Relaxed structures: K2ZnZrO4

Hydrostatic pressure was applied to K2ZnZrO4. The atoms and the lattice relaxed at each pressure.

K2ZnZrO4 (F-43m), unstable to distortion according to a learned potential, relaxed in PBE (Quantum ESPRESSO):
{"group": "F-43m", "cell": {"a": 8.953}, "sites": [["K", "4b", 0, 0, 0.5], ["K", "4d", 0.25, 0.25, 0.75], ["O", "16e", 0.1244, 0.1244, 0.1244], ["Zn", "4a", 0, 0, 0], ["Zr", "4c", 0.25, 0.25, 0.25]]}

K2ZnZrO4 (F-43m), at 1.5 GPa, relaxed in PBE (Quantum ESPRESSO):
{"group": "F-43m", "cell": {"a": 8.883}, "sites": [["K", "4b", 0, 0, 0.5], ["K", "4d", 0.25, 0.25, 0.75], ["O", "16e", 0.1241, 0.1241, 0.1241], ["Zn", "4a", 0, 0, 0], ["Zr", "4c", 0.25, 0.25, 0.25]]}

K2ZnZrO4 (F-43m), at 3 GPa, relaxed in PBE (Quantum ESPRESSO):
{"group": "F-43m", "cell": {"a": 8.82}, "sites": [["K", "4b", 0, 0, 0.5], ["K", "4d", 0.25, 0.25, 0.75], ["O", "16e", 0.1238, 0.1238, 0.1238], ["Zn", "4a", 0, 0, 0], ["Zr", "4c", 0.25, 0.25, 0.25]]}

K2ZnZrO4 (F-43m), at 6 GPa, relaxed in PBE (Quantum ESPRESSO):
{"group": "F-43m", "cell": {"a": 8.71}, "sites": [["K", "4b", 0, 0, 0.5], ["K", "4d", 0.25, 0.25, 0.75], ["O", "16e", 0.1234, 0.1234, 0.1234], ["Zn", "4a", 0, 0, 0], ["Zr", "4c", 0.25, 0.25, 0.25]]}
